Trigonal Ta4WTiC6 from first principles

The starting structure is that of TaC (Fm-3m), with 1/6 of the Ta replaced by W and 1/6 of the Ta replaced by Ti in one ordered arrangement.

We optimised the atoms and lattice with plane-wave PBE in Quantum ESPRESSO, keeping the symmetry. For comparison we relaxed it with the machine-learned potential PET-OMAD-S and PBEsol (VASP).

Computing times, on virtual CPUs of a shared server
Method | k-points | One run
PBE (Quantum ESPRESSO) | 12×12×2 | 4.8 min on 8 CPUs
PBEsol (VASP) | 12×12×2 | not given
TPSS (VASP) | 12×12×2 | not given
PET-OMAD-S | n/a | under 1 s on 1 CPU
One run is the wall time to compute the 12-atom cell from scratch, at fixed geometry with those k-points, plus any analysis of its bands, orbitals and charges, which differs between methods.

The density of states is a broadened average over interpolated bands, and can be 20% or more from the value at the Fermi level itself. The formation energy's elemental references include diamond-cubic C.

The crystal is trigonal (P3m1). Its primitive cell in extended XYZ format, in Å:
12
Lattice="3.1386 0 0 -1.5693 2.7181 0 0 0 15.3548" pbc="T T T"
C 0 1.812 14.081
C 0 0 11.513
C 1.569 0.906 9.006
C 0 1.812 6.423
C 0 0 3.816
C 1.569 0.906 1.233
Ti 0 1.812 10.244
Ta 1.569 0.906 12.778
Ta 0 0 7.735
Ta 1.569 0.906 5.121
Ta 0 1.812 2.532
W 0 0 15.327

Property | PBE | PET-OMAD-S | PBEsol
Formation energy (eV/atom) | −0.571 | −0.607 | −0.585
Volume per atom (Å³) | 10.92 | 10.66 | 10.68
Bulk modulus (GPa) | n/a | 300 | n/a
Density of states within 0.4 eV of E_F (states/eV per atom) | 0.33 | n/a | 0.32

It has no band gap in PBE.

At 0 K, PET-OMAD-S finds it unstable, with imaginary vibration in a supercell of 48 atoms (down to 135i cm⁻¹).